Relaxed structures: Ba2BiTaO6

A uniaxial stress strained Ba2BiTaO6 along [111]. Positive strain is tensile. The atoms and the rest of the lattice relaxed, so that the only stress is the imposed one.

Ba2BiTaO6 (Fm-3m), +1% uniaxial strain along [111], relaxed in PBEsol:
{"group": "R-3m", "cell": {"a": 6.036, "c": 14.993}, "sites": [["Ba", "6c", 0, 0, 0.248], ["Bi", "3a", 0, 0, 0], ["O", "18h", 0.0233, 0.5116, 0.2428], ["Ta", "3b", 0, 0, 0.5]]}

Ba2BiTaO6 (Fm-3m), +2% uniaxial strain along [111], relaxed in PBEsol:
{"group": "R-3m", "cell": {"a": 6.012, "c": 15.141}, "sites": [["Ba", "6c", 0, 0, 0.2457], ["Bi", "3a", 0, 0, 0], ["O", "18h", 0.0214, 0.5107, 0.2418], ["Ta", "3b", 0, 0, 0.5]]}

Ba2BiTaO6 (Fm-3m), +3% uniaxial strain along [111], relaxed in PBEsol:
{"group": "R-3m", "cell": {"a": 5.99, "c": 15.29}, "sites": [["Ba", "6c", 0, 0, 0.2432], ["Bi", "3a", 0, 0, 0], ["O", "18h", 0.0195, 0.5098, 0.2408], ["Ta", "3b", 0, 0, 0.5]]}

Ba2BiTaO6 (Fm-3m), +3% uniaxial strain along [111], other dimensions held, relaxed in PBEsol:
{"group": "R-3m", "cell": {"a": 6.06, "c": 15.29}, "sites": [["Ba", "6c", 0, 0, 0.2439], ["Bi", "3a", 0, 0, 0], ["O", "18h", 0.0214, 0.5107, 0.2412], ["Ta", "3b", 0, 0, 0.5]]}
